Crystal record: Hf4V2CN (P-3m1)

Hf4V2CN was modelled from Ti4V2CN (P-3m1; itself made from Ti4Al2CN by substitution) by replacing Ti by Hf.

How was it computed?
The geometry is from r2SCAN (our DFT code, 500 eV cutoff) under symmetry constraints. Values from the hybrid HSE06 (our DFT code) follow a separate relaxation.

Computing times, on virtual CPUs of a shared AMD EPYC server
Method | k-points | One run
r2SCAN (our DFT code) | 16×16×3 | 1.8 min on 2 CPUs
r2SCAN (VASP) | 16×16×3 | not given
HSE06 (our DFT code) | 13×13×3 | 73 s on 16 CPUs
PBEsol+DMFT (w2dynamics) | 14×14×4 | not given
One run is the wall time to compute the 8-atom cell from scratch, at fixed geometry with those k-points, plus any analysis of its bands, orbitals and charges, which differs between methods. DMFT's k-points and times are for primitive cells, which can have fewer atoms, and one run covers its bands and all the iterations of its loop.

A machine-learned potential finds that this structure, once disturbed, distorts and gains at least 22 meV per atom. r2SCAN tends to overstate a metal's moments. The formation energy's elemental references include diamond-cubic C. HSE06 tends to make a metal's bands too wide and its moments too large, so a GGA is often nearer to measurement. The density of states is a broadened average over interpolated bands, and can be 20% or more from the value at the Fermi level itself. Bulk Hf4V2CN was computed with parallel spins. At its relaxed geometry under PBEsol, one antiparallel start ends within 15 meV per magnetic atom, so the true order is left open. That test may not hold for r2SCAN, which finds much larger moments.

Where are the atoms?
The crystal is trigonal (P-3m1). Its primitive cell in fractional coordinates:
a, b, c = 3.182, 3.182, 14.413 Å; α, β, γ = 90°, 90°, 120°
C 0 0 0
N 0 0 0.5
Hf 0.6667 0.3333 0.407
Hf 0.3333 0.6667 0.593
Hf 0.3333 0.6667 0.9079
Hf 0.6667 0.3333 0.0921
V 0.6667 0.3333 0.7467
V 0.3333 0.6667 0.2533

What is known of its stability?
At 0 K, the machine-learned potential MACE-MPA-0 finds it unstable against strain.

What does the calculation predict?
Property | Method and value
Formation energy (eV/atom) | r2SCAN gives −0.582, HSE06 gives −0.621
Spin moment per atom (μB) | r2SCAN gives 0.47, HSE06 gives 0.51
Volume per atom (Å³) | r2SCAN gives 15.80, HSE06 gives 16.10
Density of states at E_F (states/eV per atom) | r2SCAN gives 0.71, HSE06 gives 0.45

It has no band gap in r2SCAN, and the states at the Fermi level are mainly V d and Hf d. It has none in HSE06 either. PBEsol in our DFT code disagrees on the density of states at E_F, giving 1.07 states/eV per atom. Dynamical mean-field theory (PBEsol+DMFT in w2dynamics; U = 5.8 eV and J = 0.64 eV on V d; a static U of 6 eV on N p) describes the paramagnet at 600 K. Such results depend on U and J, and some true Mott insulators stay metals. The paramagnet is a metal whose quasiparticles are damped, so its mass enhancement is rough. It has a mass enhancement of 2.2 and unscreened d moments of up to 1.6 μB.